Relaxed structures: PtSi

Films of PtSi with (100) faces were cut to different thicknesses. Each has the bulk's composition, and bare surfaces. The in-plane lattice was held at the bulk's, and all atoms relaxed.

The (100) surface of PtSi (Pnma), 5.6 Å film, relaxed in r2SCAN:
8
Lattice="3.6135 0 0 0 5.9437 0 0 0 17.7713" pbc="T T F"
Si 2.71 5.476 6.594
Pt 0.903 4.185 7.361
Pt 2.71 1.742 7.552
Si 0.903 0.485 8.456
Si 2.71 3.457 9.315
Pt 0.903 4.714 10.219
Pt 2.71 1.213 10.41
Si 0.903 2.504 11.177

The (100) surface of PtSi (Pnma), 8.4 Å film, relaxed in r2SCAN:
12
Lattice="3.6135 0 0 0 5.9437 0 0 0 20.561" pbc="T T F"
Si 2.71 5.386 6.583
Pt 0.903 4.106 7.401
Pt 2.71 1.676 7.529
Si 0.903 0.444 8.363
Si 2.71 3.421 9.249
Pt 0.903 4.792 10.19
Pt 2.71 1.152 10.371
Si 0.903 2.523 11.312
Si 2.71 5.5 12.198
Pt 0.903 4.268 13.032
Pt 2.71 1.838 13.16
Si 0.903 0.558 13.978

The (100) surface of PtSi (Pnma), 11.2 Å film, relaxed in r2SCAN:
16
Lattice="3.6135 0 0 0 5.9437 0 0 0 23.3507" pbc="T T F"
Si 2.71 5.421 6.565
Pt 0.903 4.121 7.39
Pt 2.71 1.69 7.54
Si 0.903 0.45 8.356
Si 2.71 3.484 9.196
Pt 0.903 4.856 10.217
Pt 2.71 1.201 10.359
Si 0.903 2.553 11.213
Si 2.71 5.525 12.138
Pt 0.903 4.172 12.992
Pt 2.71 1.884 13.133
Si 0.903 0.512 14.155
Si 2.71 3.422 14.995
Pt 0.903 4.662 15.81
Pt 2.71 1.149 15.96
Si 0.903 2.449 16.786

The (100) surface of PtSi (Pnma), 13.9 Å film, relaxed in r2SCAN:
20
Lattice="3.6135 0 0 0 5.9437 0 0 0 26.1404" pbc="T T F"
Si 2.71 5.396 6.517
Pt 0.903 4.08 7.344
Pt 2.71 1.646 7.551
Si 0.903 0.39 8.329
Si 2.71 3.487 9.143
Pt 0.903 4.857 10.235
Pt 2.71 1.209 10.37
Si 0.903 2.552 11.192
Si 2.71 5.463 12.08
Pt 0.903 4.118 13.023
Pt 2.71 1.826 13.117
Si 0.903 0.481 14.06
Si 2.71 3.392 14.949
Pt 0.903 4.735 15.77
Pt 2.71 1.086 15.905
Si 0.903 2.457 16.997
Si 2.71 5.553 17.811
Pt 0.903 4.297 18.589
Pt 2.71 1.863 18.796
Si 0.903 0.547 19.623
